Relaxed structures: C22H12S4

In C22H12S4, every S atom was replaced by Se or Te. Each began in the structure of C22H12S4, and the atoms and the lattice relaxed within its symmetry.

C22H12S4 (P-1), relaxed in vdW-DF2 (VASP):
{"group": "P-1", "cell": {"a": 6.015, "b": 8.038, "c": 18.321, "alpha": 85.13, "beta": 82.41, "gamma": 85.71}, "sites": [["C", "2i", 0.0386, 0.5277, 0.9649], ["C", "2i", 0.042, 0.7675, 0.7649], ["C", "2i", 0.0509, 0.7564, 0.1997], ["C", "2i", 0.0667, 0.7357, 0.277], ["C", "2i", 0.0785, 0.6762, 0.8301], ["C", "2i", 0.0826, 0.3617, 0.5975], ["C", "2i", 0.1008, 0.3432, 0.6723], ["C", "2i", 0.1047, 0.6976, 0.4299], ["C", "2i", 0.1827, 0.8652, 0.6356], ["C", "2i", 0.2157, 0.8342, 0.1518], ["C", "2i", 0.2158, 0.7747, 0.704], ["C", "2i", 0.2567, 0.7968, 0.3047], ["C", "2i", 0.2709, 0.7745, 0.382], ["C", "2i", 0.2913, 0.5886, 0.8375], ["C", "2i", 0.3534, 0.8685, 0.577], ["C", "2i", 0.3977, 0.3079, 0.3502], ["C", "2i", 0.4025, 0.8971, 0.1794], ["C", "2i", 0.4228, 0.8782, 0.2541], ["C", "2i", 0.4305, 0.686, 0.7113], ["C", "2i", 0.4353, 0.2185, 0.4159], ["C", "2i", 0.4601, 0.9708, 0.0348], ["C", "2i", 0.4635, 0.5936, 0.7794], ["H", "2i", 0.0215, 0.9317, 0.6299], ["H", "2i", 0.0919, 0.2893, 0.821], ["H", "2i", 0.118, 0.6822, 0.4886], ["H", "2i", 0.1193, 0.166, 0.2408], ["H", "2i", 0.2121, 0.4219, 0.5596], ["H", "2i", 0.2366, 0.3749, 0.3448], ["H", "2i", 0.2437, 0.3885, 0.6931], ["H", "2i", 0.3026, 0.2148, 0.4621], ["H", "2i", 0.3251, 0.9377, 0.5253], ["H", "2i", 0.3755, 0.4734, 0.2151], ["H", "2i", 0.4147, 0.8195, 0.4026], ["H", "2i", 0.4359, 0.0738, 0.725], ["S", "2i", 0.1296, 0.3407, 0.0923], ["S", "2i", 0.2089, 0.8629, 0.0554], ["S", "2i", 0.3186, 0.4786, 0.9239], ["S", "2i", 0.4023, 0.0004, 0.8872]]}

C22H12Se4 (P-1), relaxed in rVV10 (our DFT code):
{"group": "P-1", "cell": {"a": 6.006, "b": 8.022, "c": 18.308, "alpha": 86.54, "beta": 83.37, "gamma": 85.17}, "sites": [["C", "2i", 0.0363, 0.5239, 0.965], ["C", "2i", 0.0449, 0.754, 0.205], ["C", "2i", 0.047, 0.7678, 0.7575], ["C", "2i", 0.0609, 0.7343, 0.2819], ["C", "2i", 0.0839, 0.6752, 0.8218], ["C", "2i", 0.0853, 0.3621, 0.5944], ["C", "2i", 0.1015, 0.6965, 0.4343], ["C", "2i", 0.1047, 0.344, 0.669], ["C", "2i", 0.1879, 0.8694, 0.6312], ["C", "2i", 0.2083, 0.8311, 0.1585], ["C", "2i", 0.2208, 0.7757, 0.698], ["C", "2i", 0.2502, 0.7946, 0.311], ["C", "2i", 0.2662, 0.7725, 0.3879], ["C", "2i", 0.2964, 0.5865, 0.8292], ["C", "2i", 0.3596, 0.8741, 0.5741], ["C", "2i", 0.3917, 0.3071, 0.3545], ["C", "2i", 0.393, 0.8943, 0.1874], ["C", "2i", 0.4141, 0.8758, 0.262], ["C", "2i", 0.4289, 0.2143, 0.4187], ["C", "2i", 0.4355, 0.6856, 0.7054], ["C", "2i", 0.4611, 0.9721, 0.0342], ["C", "2i", 0.4683, 0.5911, 0.7721], ["H", "2i", 0.025, 0.9372, 0.6256], ["H", "2i", 0.0978, 0.2931, 0.8169], ["H", "2i", 0.1152, 0.1636, 0.2485], ["H", "2i", 0.116, 0.6814, 0.4932], ["H", "2i", 0.2144, 0.422, 0.5575], ["H", "2i", 0.2294, 0.3759, 0.349], ["H", "2i", 0.2478, 0.3894, 0.6913], ["H", "2i", 0.295, 0.2096, 0.4643], ["H", "2i", 0.3308, 0.9455, 0.5231], ["H", "2i", 0.369, 0.4774, 0.2226], ["H", "2i", 0.4111, 0.817, 0.4095], ["H", "2i", 0.4448, 0.0761, 0.7154], ["Se", "2i", 0.1486, 0.3365, 0.0973], ["Se", "2i", 0.1914, 0.8556, 0.0545], ["Se", "2i", 0.3396, 0.4689, 0.9215], ["Se", "2i", 0.393, 0.9923, 0.88]]}

C22H12Se4 (P-1), relaxed in vdW-DF2 (VASP):
{"group": "P-1", "cell": {"a": 6.157, "b": 8.37, "c": 18.455, "alpha": 85.92, "beta": 83.29, "gamma": 85.39}, "sites": [["C", "2i", 0.0352, 0.5232, 0.9653], ["C", "2i", 0.0511, 0.7664, 0.7577], ["C", "2i", 0.0548, 0.7554, 0.2058], ["C", "2i", 0.0695, 0.7355, 0.2824], ["C", "2i", 0.0732, 0.3604, 0.5945], ["C", "2i", 0.0849, 0.6739, 0.8211], ["C", "2i", 0.0916, 0.3424, 0.6687], ["C", "2i", 0.1078, 0.698, 0.4341], ["C", "2i", 0.1913, 0.8688, 0.6324], ["C", "2i", 0.2129, 0.8324, 0.1596], ["C", "2i", 0.2205, 0.7743, 0.6983], ["C", "2i", 0.2528, 0.7957, 0.3114], ["C", "2i", 0.2675, 0.7738, 0.388], ["C", "2i", 0.29, 0.585, 0.8279], ["C", "2i", 0.3592, 0.8742, 0.5757], ["C", "2i", 0.3916, 0.8952, 0.1884], ["C", "2i", 0.4031, 0.3082, 0.3547], ["C", "2i", 0.4117, 0.8764, 0.2626], ["C", "2i", 0.4279, 0.6839, 0.705], ["C", "2i", 0.4366, 0.2146, 0.4179], ["C", "2i", 0.4573, 0.5895, 0.7709], ["C", "2i", 0.4615, 0.9735, 0.034], ["H", "2i", 0.0354, 0.9366, 0.6272], ["H", "2i", 0.0823, 0.2911, 0.8158], ["H", "2i", 0.1045, 0.1654, 0.2478], ["H", "2i", 0.1209, 0.6832, 0.4923], ["H", "2i", 0.1978, 0.4192, 0.558], ["H", "2i", 0.2294, 0.3871, 0.6907], ["H", "2i", 0.2474, 0.3764, 0.3496], ["H", "2i", 0.3064, 0.2092, 0.4628], ["H", "2i", 0.3337, 0.9461, 0.5258], ["H", "2i", 0.3865, 0.4782, 0.2242], ["H", "2i", 0.4064, 0.8179, 0.4096], ["H", "2i", 0.4524, 0.0765, 0.7152], ["Se", "2i", 0.1452, 0.3382, 0.0975], ["Se", "2i", 0.1955, 0.8581, 0.055], ["Se", "2i", 0.331, 0.4644, 0.9198], ["Se", "2i", 0.3978, 0.9909, 0.879]]}

C22H12Se4 (P-1), relaxed in r2SCAN+rVV10+SOC (our DFT code):
{"group": "P-1", "cell": {"a": 6.006, "b": 8.005, "c": 18.18, "alpha": 86.84, "beta": 83.27, "gamma": 85.33}, "sites": [["C", "2i", 0.036, 0.5234, 0.9649], ["C", "2i", 0.0466, 0.7665, 0.7591], ["C", "2i", 0.0498, 0.7545, 0.2038], ["C", "2i", 0.0655, 0.7356, 0.2808], ["C", "2i", 0.0813, 0.3594, 0.5955], ["C", "2i", 0.0821, 0.6733, 0.823], ["C", "2i", 0.0997, 0.3422, 0.6703], ["C", "2i", 0.1044, 0.6996, 0.4333], ["C", "2i", 0.1884, 0.8696, 0.6333], ["C", "2i", 0.2122, 0.8314, 0.1573], ["C", "2i", 0.2199, 0.7746, 0.6997], ["C", "2i", 0.2538, 0.7956, 0.3098], ["C", "2i", 0.269, 0.7745, 0.3869], ["C", "2i", 0.2931, 0.5842, 0.8301], ["C", "2i", 0.36, 0.8753, 0.5764], ["C", "2i", 0.3949, 0.3078, 0.3532], ["C", "2i", 0.3961, 0.895, 0.1863], ["C", "2i", 0.4169, 0.8766, 0.261], ["C", "2i", 0.4305, 0.2139, 0.417], ["C", "2i", 0.4326, 0.6844, 0.7066], ["C", "2i", 0.4616, 0.972, 0.0343], ["C", "2i", 0.4643, 0.5891, 0.773], ["H", "2i", 0.0271, 0.9382, 0.6282], ["H", "2i", 0.0922, 0.2926, 0.8182], ["H", "2i", 0.1142, 0.1643, 0.2464], ["H", "2i", 0.1181, 0.6855, 0.4923], ["H", "2i", 0.2101, 0.4188, 0.5587], ["H", "2i", 0.2343, 0.3774, 0.3479], ["H", "2i", 0.2417, 0.388, 0.6927], ["H", "2i", 0.2967, 0.2087, 0.4624], ["H", "2i", 0.3324, 0.9481, 0.5257], ["H", "2i", 0.3745, 0.4798, 0.222], ["H", "2i", 0.4131, 0.8192, 0.4085], ["H", "2i", 0.443, 0.0747, 0.7165], ["Se", "2i", 0.146, 0.3384, 0.0962], ["Se", "2i", 0.1971, 0.8552, 0.0541], ["Se", "2i", 0.333, 0.4662, 0.9211], ["Se", "2i", 0.3952, 0.9913, 0.8807]]}

C22H12Se4 (P-1), relaxed in HSE06+D3(BJ) (our DFT code):
{"group": "P-1", "cell": {"a": 5.978, "b": 8.007, "c": 18.17, "alpha": 86.69, "beta": 83.38, "gamma": 85.2}, "sites": [["C", "2i", 0.0362, 0.5239, 0.9651], ["C", "2i", 0.0461, 0.7675, 0.7601], ["C", "2i", 0.0508, 0.7541, 0.2028], ["C", "2i", 0.0666, 0.7353, 0.2798], ["C", "2i", 0.0795, 0.3599, 0.5969], ["C", "2i", 0.0816, 0.6743, 0.8238], ["C", "2i", 0.0982, 0.3429, 0.6713], ["C", "2i", 0.106, 0.6997, 0.4319], ["C", "2i", 0.1878, 0.87, 0.6344], ["C", "2i", 0.2123, 0.8313, 0.1565], ["C", "2i", 0.2195, 0.775, 0.7007], ["C", "2i", 0.2539, 0.796, 0.3087], ["C", "2i", 0.2696, 0.775, 0.3856], ["C", "2i", 0.293, 0.5846, 0.8309], ["C", "2i", 0.3585, 0.8747, 0.5775], ["C", "2i", 0.3959, 0.3089, 0.3522], ["C", "2i", 0.3964, 0.895, 0.1855], ["C", "2i", 0.4168, 0.8771, 0.26], ["C", "2i", 0.4316, 0.2154, 0.4159], ["C", "2i", 0.4318, 0.6841, 0.7076], ["C", "2i", 0.4614, 0.9721, 0.0342], ["C", "2i", 0.4637, 0.5888, 0.7739], ["H", "2i", 0.0265, 0.9393, 0.6292], ["H", "2i", 0.0912, 0.2931, 0.8192], ["H", "2i", 0.1147, 0.1627, 0.2455], ["H", "2i", 0.1203, 0.6854, 0.4908], ["H", "2i", 0.2079, 0.4198, 0.5601], ["H", "2i", 0.235, 0.379, 0.347], ["H", "2i", 0.24, 0.3893, 0.6937], ["H", "2i", 0.2977, 0.2108, 0.4613], ["H", "2i", 0.331, 0.9477, 0.5269], ["H", "2i", 0.3749, 0.4804, 0.2209], ["H", "2i", 0.4135, 0.8202, 0.4073], ["H", "2i", 0.4431, 0.0741, 0.7175], ["Se", "2i", 0.1464, 0.338, 0.0957], ["Se", "2i", 0.1966, 0.8564, 0.0537], ["Se", "2i", 0.3329, 0.466, 0.9216], ["Se", "2i", 0.3944, 0.9925, 0.8812]]}

C22H12Se4 (P-1), relaxed in LDA (CP2K):
{"group": "P-1", "cell": {"a": 5.812, "b": 7.88, "c": 17.858, "alpha": 87.17, "beta": 84.6, "gamma": 84.85}, "sites": [["C", "2i", 0.0357, 0.5236, 0.9645], ["C", "2i", 0.0427, 0.7733, 0.7575], ["C", "2i", 0.0477, 0.7507, 0.2039], ["C", "2i", 0.0659, 0.7327, 0.2821], ["C", "2i", 0.0797, 0.6764, 0.8219], ["C", "2i", 0.0804, 0.3617, 0.5931], ["C", "2i", 0.1008, 0.3464, 0.6692], ["C", "2i", 0.109, 0.7001, 0.437], ["C", "2i", 0.1871, 0.879, 0.6316], ["C", "2i", 0.2124, 0.8289, 0.1577], ["C", "2i", 0.2196, 0.7798, 0.6981], ["C", "2i", 0.2579, 0.7958, 0.3125], ["C", "2i", 0.2753, 0.7764, 0.3906], ["C", "2i", 0.2954, 0.5828, 0.8294], ["C", "2i", 0.3618, 0.8823, 0.5745], ["C", "2i", 0.3881, 0.3108, 0.3545], ["C", "2i", 0.3999, 0.8948, 0.188], ["C", "2i", 0.4228, 0.8779, 0.2639], ["C", "2i", 0.4249, 0.213, 0.4187], ["C", "2i", 0.4366, 0.6838, 0.7054], ["C", "2i", 0.4616, 0.9717, 0.0346], ["C", "2i", 0.47, 0.5854, 0.7721], ["H", "2i", 0.0211, 0.9536, 0.6264], ["H", "2i", 0.0988, 0.2989, 0.8194], ["H", "2i", 0.123, 0.1521, 0.2486], ["H", "2i", 0.1251, 0.688, 0.4975], ["H", "2i", 0.2117, 0.4228, 0.556], ["H", "2i", 0.2227, 0.3861, 0.3489], ["H", "2i", 0.2469, 0.3954, 0.693], ["H", "2i", 0.2874, 0.21, 0.4648], ["H", "2i", 0.3327, 0.9588, 0.523], ["H", "2i", 0.3637, 0.4887, 0.2225], ["H", "2i", 0.4243, 0.8241, 0.4133], ["H", "2i", 0.433, 0.0707, 0.7119], ["Se", "2i", 0.1542, 0.3341, 0.0976], ["Se", "2i", 0.1918, 0.8528, 0.053], ["Se", "2i", 0.3403, 0.4622, 0.9214], ["Se", "2i", 0.3879, 0.9905, 0.8787]]}

C22H12Te4 (P-1), relaxed in rVV10 (our DFT code) (doubtful: two programs disagree under rVV10):
{"group": "P-1", "cell": {"a": 6.268, "b": 8.817, "c": 17.814, "alpha": 91.42, "beta": 96.55, "gamma": 96.51}, "sites": [["C", "2i", 0.0312, 0.4832, 0.036], ["C", "2i", 0.0539, 0.2418, 0.7885], ["C", "2i", 0.058, 0.2331, 0.2478], ["C", "2i", 0.0629, 0.6374, 0.4107], ["C", "2i", 0.0695, 0.265, 0.7105], ["C", "2i", 0.0835, 0.659, 0.3351], ["C", "2i", 0.0893, 0.3287, 0.1886], ["C", "2i", 0.1122, 0.3099, 0.5563], ["C", "2i", 0.2024, 0.117, 0.3658], ["C", "2i", 0.2044, 0.167, 0.8319], ["C", "2i", 0.2278, 0.22, 0.3065], ["C", "2i", 0.2465, 0.2109, 0.6771], ["C", "2i", 0.2641, 0.2365, 0.5994], ["C", "2i", 0.293, 0.4182, 0.1864], ["C", "2i", 0.3727, 0.1038, 0.4209], ["C", "2i", 0.3752, 0.1085, 0.798], ["C", "2i", 0.3965, 0.7035, 0.6369], ["C", "2i", 0.3967, 0.1318, 0.7224], ["C", "2i", 0.4255, 0.8061, 0.5804], ["C", "2i", 0.4326, 0.3116, 0.305], ["C", "2i", 0.459, 0.4113, 0.2443], ["C", "2i", 0.4614, 0.0249, 0.9661], ["H", "2i", 0.0472, 0.0475, 0.3668], ["H", "2i", 0.0786, 0.7142, 0.1862], ["H", "2i", 0.0967, 0.8368, 0.7502], ["H", "2i", 0.1274, 0.3272, 0.4966], ["H", "2i", 0.182, 0.5799, 0.4452], ["H", "2i", 0.2172, 0.6179, 0.3095], ["H", "2i", 0.2416, 0.6336, 0.6381], ["H", "2i", 0.2921, 0.8175, 0.5367], ["H", "2i", 0.3503, 0.0234, 0.4656], ["H", "2i", 0.385, 0.5198, 0.7564], ["H", "2i", 0.3999, 0.1972, 0.5744], ["H", "2i", 0.4719, 0.9112, 0.3039], ["Te", "2i", 0.1709, 0.6569, 0.8978], ["Te", "2i", 0.1783, 0.1407, 0.9489], ["Te", "2i", 0.3498, 0.5503, 0.0907], ["Te", "2i", 0.4042, 0.0174, 0.1368]]}

C22H12Te4 (P-1), relaxed in vdW-DF2 (VASP) (doubtful: it relaxed to a cell whose proportions differ from the given one's by over 8%):
{"group": "P-1", "cell": {"a": 6.544, "b": 9.48, "c": 17.503, "alpha": 93.24, "beta": 99.06, "gamma": 97.61}, "sites": [["C", "2i", 0.0304, 0.4842, 0.0365], ["C", "2i", 0.0468, 0.6334, 0.4115], ["C", "2i", 0.062, 0.2374, 0.2457], ["C", "2i", 0.0626, 0.2343, 0.7869], ["C", "2i", 0.0668, 0.6606, 0.336], ["C", "2i", 0.0762, 0.2623, 0.7087], ["C", "2i", 0.0908, 0.332, 0.1896], ["C", "2i", 0.1176, 0.3185, 0.5543], ["C", "2i", 0.2041, 0.1598, 0.8294], ["C", "2i", 0.2057, 0.1172, 0.361], ["C", "2i", 0.2289, 0.2204, 0.3057], ["C", "2i", 0.2423, 0.2128, 0.674], ["C", "2i", 0.2593, 0.2439, 0.5963], ["C", "2i", 0.2901, 0.4168, 0.192], ["C", "2i", 0.3638, 0.1061, 0.794], ["C", "2i", 0.3735, 0.0991, 0.4166], ["C", "2i", 0.3833, 0.1341, 0.7184], ["C", "2i", 0.4023, 0.7128, 0.6321], ["C", "2i", 0.4291, 0.3071, 0.309], ["C", "2i", 0.4291, 0.8154, 0.5799], ["C", "2i", 0.4534, 0.4059, 0.2514], ["C", "2i", 0.4593, 0.022, 0.9659], ["H", "2i", 0.055, 0.0517, 0.3583], ["H", "2i", 0.0604, 0.7255, 0.1869], ["H", "2i", 0.0883, 0.8281, 0.7558], ["H", "2i", 0.1319, 0.3397, 0.4949], ["H", "2i", 0.1574, 0.5756, 0.445], ["H", "2i", 0.1916, 0.6231, 0.3098], ["H", "2i", 0.2516, 0.6473, 0.6296], ["H", "2i", 0.2986, 0.8305, 0.536], ["H", "2i", 0.3537, 0.0188, 0.4575], ["H", "2i", 0.3854, 0.208, 0.5704], ["H", "2i", 0.3946, 0.5301, 0.7459], ["H", "2i", 0.4937, 0.904, 0.3087], ["Te", "2i", 0.1699, 0.6453, 0.8986], ["Te", "2i", 0.1836, 0.1292, 0.949], ["Te", "2i", 0.3406, 0.5555, 0.1012], ["Te", "2i", 0.4253, 0.0186, 0.1423]]}

C22H12Te4 (P-1), relaxed in r2SCAN+rVV10+SOC (our DFT code):
{"group": "P-1", "cell": {"a": 6.301, "b": 8.695, "c": 17.867, "alpha": 90.87, "beta": 96.95, "gamma": 95.98}, "sites": [["C", "2i", 0.031, 0.4829, 0.0359], ["C", "2i", 0.0577, 0.2346, 0.2468], ["C", "2i", 0.0596, 0.2433, 0.7889], ["C", "2i", 0.0614, 0.6412, 0.4103], ["C", "2i", 0.0739, 0.2647, 0.7113], ["C", "2i", 0.0794, 0.6599, 0.3349], ["C", "2i", 0.0879, 0.3298, 0.1873], ["C", "2i", 0.1119, 0.3045, 0.5577], ["C", "2i", 0.2014, 0.1188, 0.3652], ["C", "2i", 0.2094, 0.1682, 0.8329], ["C", "2i", 0.2262, 0.221, 0.3054], ["C", "2i", 0.2491, 0.2091, 0.679], ["C", "2i", 0.2645, 0.2322, 0.6015], ["C", "2i", 0.2897, 0.4182, 0.1847], ["C", "2i", 0.37, 0.1053, 0.4202], ["C", "2i", 0.3793, 0.1085, 0.8001], ["C", "2i", 0.3993, 0.1304, 0.725], ["C", "2i", 0.4019, 0.7041, 0.6387], ["C", "2i", 0.4286, 0.3112, 0.3033], ["C", "2i", 0.4303, 0.8057, 0.5816], ["C", "2i", 0.4545, 0.4104, 0.2422], ["C", "2i", 0.4625, 0.0257, 0.9662], ["H", "2i", 0.0477, 0.0503, 0.3666], ["H", "2i", 0.0721, 0.7118, 0.1867], ["H", "2i", 0.0953, 0.8346, 0.7509], ["H", "2i", 0.1251, 0.3195, 0.4982], ["H", "2i", 0.1808, 0.5842, 0.4453], ["H", "2i", 0.2115, 0.6174, 0.3099], ["H", "2i", 0.2487, 0.635, 0.6404], ["H", "2i", 0.2981, 0.8174, 0.5379], ["H", "2i", 0.348, 0.0257, 0.4654], ["H", "2i", 0.3911, 0.5218, 0.7589], ["H", "2i", 0.399, 0.1914, 0.5774], ["H", "2i", 0.4705, 0.9138, 0.3006], ["Te", "2i", 0.1662, 0.6567, 0.8992], ["Te", "2i", 0.1857, 0.1437, 0.9483], ["Te", "2i", 0.3427, 0.5497, 0.0898], ["Te", "2i", 0.4042, 0.0179, 0.1341]]}

C22H12Te4 (P-1), relaxed in LDA (CP2K):
{"group": "P-1", "cell": {"a": 6.089, "b": 8.606, "c": 17.506, "alpha": 91.13, "beta": 95.52, "gamma": 96.68}, "sites": [["C", "2i", 0.0311, 0.4827, 0.0362], ["C", "2i", 0.055, 0.2254, 0.2479], ["C", "2i", 0.0561, 0.2479, 0.789], ["C", "2i", 0.0619, 0.6361, 0.4127], ["C", "2i", 0.0725, 0.2691, 0.71], ["C", "2i", 0.0815, 0.6535, 0.3358], ["C", "2i", 0.0865, 0.3244, 0.1884], ["C", "2i", 0.1139, 0.3066, 0.5534], ["C", "2i", 0.2016, 0.1081, 0.3663], ["C", "2i", 0.2077, 0.1714, 0.8324], ["C", "2i", 0.2271, 0.2138, 0.3066], ["C", "2i", 0.2505, 0.2107, 0.6757], ["C", "2i", 0.2678, 0.2327, 0.597], ["C", "2i", 0.2921, 0.4176, 0.1857], ["C", "2i", 0.3734, 0.0982, 0.4221], ["C", "2i", 0.3802, 0.1099, 0.7977], ["C", "2i", 0.3946, 0.7017, 0.6366], ["C", "2i", 0.4024, 0.1309, 0.7212], ["C", "2i", 0.4239, 0.8063, 0.5791], ["C", "2i", 0.4332, 0.3101, 0.3048], ["C", "2i", 0.4603, 0.4124, 0.2436], ["C", "2i", 0.4616, 0.0256, 0.9659], ["H", "2i", 0.0438, 0.0333, 0.3672], ["H", "2i", 0.0798, 0.7054, 0.1848], ["H", "2i", 0.1027, 0.849, 0.7499], ["H", "2i", 0.129, 0.32, 0.4921], ["H", "2i", 0.1834, 0.5772, 0.4478], ["H", "2i", 0.217, 0.6079, 0.309], ["H", "2i", 0.2374, 0.6262, 0.6379], ["H", "2i", 0.2884, 0.8145, 0.5342], ["H", "2i", 0.3501, 0.0154, 0.4679], ["H", "2i", 0.3806, 0.5142, 0.7573], ["H", "2i", 0.4061, 0.1895, 0.5711], ["H", "2i", 0.4642, 0.916, 0.3064], ["Te", "2i", 0.1763, 0.1436, 0.9498], ["Te", "2i", 0.1763, 0.6609, 0.8973], ["Te", "2i", 0.3522, 0.5523, 0.0896], ["Te", "2i", 0.398, 0.0171, 0.1372]]}

C22H12Se4 (P-1), held on the lattice of C22H12S4, relaxed in r2SCAN+D3(BJ) (our DFT code) (doubtful: two programs disagree under rVV10):
{"group": "P-1", "cell": {"a": 5.904, "b": 7.777, "c": 18.062, "alpha": 86.05, "beta": 82.43, "gamma": 85.53}, "sites": [["C", "2i", 0.0335, 0.7514, 0.2072], ["C", "2i", 0.0372, 0.5242, 0.9645], ["C", "2i", 0.0486, 0.7691, 0.756], ["C", "2i", 0.0487, 0.7306, 0.2847], ["C", "2i", 0.0854, 0.6914, 0.4381], ["C", "2i", 0.086, 0.6762, 0.8211], ["C", "2i", 0.105, 0.3665, 0.59], ["C", "2i", 0.1223, 0.3479, 0.6652], ["C", "2i", 0.19, 0.8698, 0.6275], ["C", "2i", 0.2017, 0.8289, 0.1595], ["C", "2i", 0.2252, 0.7775, 0.6955], ["C", "2i", 0.2416, 0.79, 0.313], ["C", "2i", 0.2559, 0.7667, 0.3905], ["C", "2i", 0.3018, 0.5879, 0.8284], ["C", "2i", 0.3637, 0.8748, 0.5692], ["C", "2i", 0.3816, 0.3029, 0.3583], ["C", "2i", 0.3901, 0.8923, 0.1879], ["C", "2i", 0.4102, 0.8723, 0.263], ["C", "2i", 0.4208, 0.2112, 0.4237], ["C", "2i", 0.4432, 0.689, 0.7028], ["C", "2i", 0.4602, 0.9711, 0.0348], ["C", "2i", 0.4769, 0.594, 0.7704], ["H", "2i", 0.0242, 0.9361, 0.6221], ["H", "2i", 0.0979, 0.6765, 0.4974], ["H", "2i", 0.1118, 0.2954, 0.8141], ["H", "2i", 0.1159, 0.1628, 0.2498], ["H", "2i", 0.2165, 0.3706, 0.3529], ["H", "2i", 0.2388, 0.426, 0.5524], ["H", "2i", 0.2677, 0.3927, 0.6872], ["H", "2i", 0.2853, 0.2053, 0.4701], ["H", "2i", 0.333, 0.9443, 0.5172], ["H", "2i", 0.3583, 0.4743, 0.2244], ["H", "2i", 0.404, 0.8103, 0.4115], ["H", "2i", 0.4464, 0.0792, 0.715], ["Se", "2i", 0.1468, 0.3357, 0.0971], ["Se", "2i", 0.189, 0.8532, 0.0557], ["Se", "2i", 0.341, 0.4694, 0.921], ["Se", "2i", 0.3941, 0.9923, 0.8806]]}

C22H12Se4 (P-1), held on the lattice of C22H12S4, relaxed in rVV10 (our DFT code) (doubtful: two programs disagree under rVV10):
{"group": "P-1", "cell": {"a": 5.893, "b": 7.775, "c": 18.129, "alpha": 86.1, "beta": 82.62, "gamma": 85.46}, "sites": [["C", "2i", 0.0296, 0.7498, 0.2082], ["C", "2i", 0.0374, 0.5244, 0.9645], ["C", "2i", 0.0449, 0.729, 0.2858], ["C", "2i", 0.0487, 0.7718, 0.755], ["C", "2i", 0.0831, 0.6893, 0.4395], ["C", "2i", 0.0877, 0.6785, 0.8201], ["C", "2i", 0.1087, 0.3692, 0.5888], ["C", "2i", 0.1267, 0.3503, 0.6641], ["C", "2i", 0.189, 0.8715, 0.626], ["C", "2i", 0.1987, 0.8278, 0.1606], ["C", "2i", 0.2255, 0.7797, 0.6942], ["C", "2i", 0.2393, 0.7887, 0.3143], ["C", "2i", 0.2543, 0.7653, 0.392], ["C", "2i", 0.3048, 0.5895, 0.8275], ["C", "2i", 0.363, 0.8752, 0.5675], ["C", "2i", 0.3788, 0.3025, 0.3597], ["C", "2i", 0.3882, 0.8913, 0.1891], ["C", "2i", 0.4087, 0.8716, 0.2644], ["C", "2i", 0.4196, 0.2112, 0.4254], ["C", "2i", 0.4454, 0.6904, 0.7015], ["C", "2i", 0.4602, 0.9709, 0.0347], ["C", "2i", 0.4804, 0.5951, 0.7693], ["H", "2i", 0.0215, 0.938, 0.6205], ["H", "2i", 0.0962, 0.6744, 0.499], ["H", "2i", 0.1168, 0.2976, 0.8133], ["H", "2i", 0.1173, 0.1597, 0.251], ["H", "2i", 0.212, 0.3704, 0.3544], ["H", "2i", 0.2431, 0.4291, 0.5511], ["H", "2i", 0.2735, 0.3953, 0.6861], ["H", "2i", 0.2838, 0.2058, 0.472], ["H", "2i", 0.331, 0.9442, 0.5153], ["H", "2i", 0.3534, 0.4739, 0.2255], ["H", "2i", 0.4035, 0.8091, 0.4131], ["H", "2i", 0.4468, 0.0796, 0.7135], ["Se", "2i", 0.1496, 0.3322, 0.0978], ["Se", "2i", 0.184, 0.8519, 0.0557], ["Se", "2i", 0.3477, 0.4708, 0.9212], ["Se", "2i", 0.391, 0.9926, 0.8796]]}

C22H12Se4 (P-1), held on the lattice of C22H12S4, relaxed in vdW-DF2 (VASP):
{"group": "P-1", "cell": {"a": 6.025, "b": 8.027, "c": 18.317, "alpha": 85.24, "beta": 82.35, "gamma": 85.69}, "sites": [["C", "2i", 0.0348, 0.7516, 0.2095], ["C", "2i", 0.0368, 0.5242, 0.9648], ["C", "2i", 0.0485, 0.7306, 0.2867], ["C", "2i", 0.0528, 0.7693, 0.7543], ["C", "2i", 0.0844, 0.6904, 0.4394], ["C", "2i", 0.0892, 0.6772, 0.8191], ["C", "2i", 0.1029, 0.3673, 0.5884], ["C", "2i", 0.12, 0.348, 0.6632], ["C", "2i", 0.1918, 0.8687, 0.6258], ["C", "2i", 0.2002, 0.8293, 0.162], ["C", "2i", 0.226, 0.7773, 0.6936], ["C", "2i", 0.2382, 0.79, 0.3148], ["C", "2i", 0.2519, 0.7662, 0.3919], ["C", "2i", 0.3005, 0.5888, 0.8262], ["C", "2i", 0.3624, 0.8732, 0.5676], ["C", "2i", 0.3848, 0.8923, 0.19], ["C", "2i", 0.3873, 0.3032, 0.3605], ["C", "2i", 0.4042, 0.8723, 0.2647], ["C", "2i", 0.4257, 0.2122, 0.4255], ["C", "2i", 0.4403, 0.6886, 0.7006], ["C", "2i", 0.4599, 0.9723, 0.0345], ["C", "2i", 0.4725, 0.5944, 0.7682], ["H", "2i", 0.03, 0.9341, 0.6204], ["H", "2i", 0.0965, 0.675, 0.498], ["H", "2i", 0.1069, 0.2948, 0.8114], ["H", "2i", 0.1078, 0.1634, 0.2513], ["H", "2i", 0.2258, 0.3694, 0.3552], ["H", "2i", 0.2337, 0.4264, 0.5509], ["H", "2i", 0.2626, 0.3921, 0.6845], ["H", "2i", 0.2932, 0.2057, 0.4715], ["H", "2i", 0.3327, 0.9417, 0.5161], ["H", "2i", 0.3667, 0.473, 0.2268], ["H", "2i", 0.3963, 0.8092, 0.4127], ["H", "2i", 0.4555, 0.0802, 0.7137], ["Se", "2i", 0.1463, 0.3338, 0.0983], ["Se", "2i", 0.1857, 0.8541, 0.0568], ["Se", "2i", 0.3417, 0.468, 0.9199], ["Se", "2i", 0.3959, 0.9912, 0.8791]]}
